Relaxed structures: VO2

A uniaxial stress strained VO2 along [110]. Positive strain is tensile. The atoms and the rest of the lattice relaxed, so that the only stress is the imposed one.

VO2 (P42/mnm), -2.4% uniaxial strain along [110], spin-polarized, relaxed in r2SCAN (VASP):
{"group": "Cmmm", "cell": {"a": 6.273, "b": 6.421, "c": 2.861}, "sites": [["O", "4g", 0.1998, 0.5, 0], ["O", "4j", 0, 0.1998, 0.5], ["V", "2a", 0, 0, 0], ["V", "2c", 0, 0.5, 0.5]]}

VO2 (P42/mnm), -2.4% uniaxial strain along [110], spin-polarized, relaxed in PBEsol (VASP):
{"group": "Cmmm", "cell": {"a": 6.266, "b": 6.412, "c": 2.835}, "sites": [["O", "4g", 0.2007, 0.5, 0], ["O", "4j", 0, 0.201, 0.5], ["V", "2a", 0, 0, 0], ["V", "2c", 0, 0.5, 0.5]]}

VO2 (P42/mnm), -1.2% uniaxial strain along [110], spin-polarized, relaxed in r2SCAN (VASP):
{"group": "Cmmm", "cell": {"a": 6.35, "b": 6.425, "c": 2.848}, "sites": [["O", "4g", 0.2, 0.5, 0], ["O", "4j", 0, 0.1999, 0.5], ["V", "2a", 0, 0, 0], ["V", "2c", 0, 0.5, 0.5]]}

VO2 (P42/mnm), -1.2% uniaxial strain along [110], spin-polarized, relaxed in PBEsol (VASP):
{"group": "Cmmm", "cell": {"a": 6.343, "b": 6.416, "c": 2.82}, "sites": [["O", "4g", 0.201, 0.5, 0], ["O", "4j", 0, 0.2011, 0.5], ["V", "2a", 0, 0, 0], ["V", "2c", 0, 0.5, 0.5]]}

VO2 (P42/mnm), +1.2% uniaxial strain along [110], spin-polarized, relaxed in r2SCAN (VASP):
{"group": "Cmmm", "cell": {"a": 6.43, "b": 6.504, "c": 2.826}, "sites": [["O", "4h", 0.1998, 0, 0.5], ["O", "4i", 0, 0.3006, 0], ["V", "2a", 0, 0, 0], ["V", "2c", 0, 0.5, 0.5]]}

VO2 (P42/mnm), +1.2% uniaxial strain along [110], spin-polarized, relaxed in PBEsol (VASP):
{"group": "Cmmm", "cell": {"a": 6.424, "b": 6.497, "c": 2.794}, "sites": [["O", "4h", 0.2011, 0, 0.5], ["O", "4i", 0, 0.299, 0], ["V", "2a", 0, 0, 0], ["V", "2c", 0, 0.5, 0.5]]}

VO2 (P42/mnm), +2.4% uniaxial strain along [110], spin-polarized, relaxed in r2SCAN (VASP):
{"group": "Cmmm", "cell": {"a": 6.432, "b": 6.581, "c": 2.817}, "sites": [["O", "4h", 0.1996, 0, 0.5], ["O", "4i", 0, 0.3014, 0], ["V", "2a", 0, 0, 0], ["V", "2c", 0, 0.5, 0.5]]}

VO2 (P42/mnm), +2.4% uniaxial strain along [110], spin-polarized, relaxed in PBEsol (VASP):
{"group": "Cmmm", "cell": {"a": 6.427, "b": 6.574, "c": 2.783}, "sites": [["O", "4h", 0.2011, 0, 0.5], ["O", "4i", 0, 0.2993, 0], ["V", "2a", 0, 0, 0], ["V", "2c", 0, 0.5, 0.5]]}

VO2 (P42/mnm), +2.4% uniaxial strain along [110], other dimensions held, spin-polarized, relaxed in r2SCAN (VASP):
{"group": "Cmmm", "cell": {"a": 6.427, "b": 6.581, "c": 2.836}, "sites": [["O", "4h", 0.1991, 0, 0.5], ["O", "4i", 0, 0.3021, 0], ["V", "2a", 0, 0, 0], ["V", "2c", 0, 0.5, 0.5]]}

VO2 (P42/mnm), +2.4% uniaxial strain along [110], other dimensions held, spin-polarized, relaxed in PBEsol (VASP):
{"group": "Cmmm", "cell": {"a": 6.42, "b": 6.574, "c": 2.806}, "sites": [["O", "4h", 0.2004, 0, 0.5], ["O", "4i", 0, 0.3, 0], ["V", "2a", 0, 0, 0], ["V", "2c", 0, 0.5, 0.5]]}
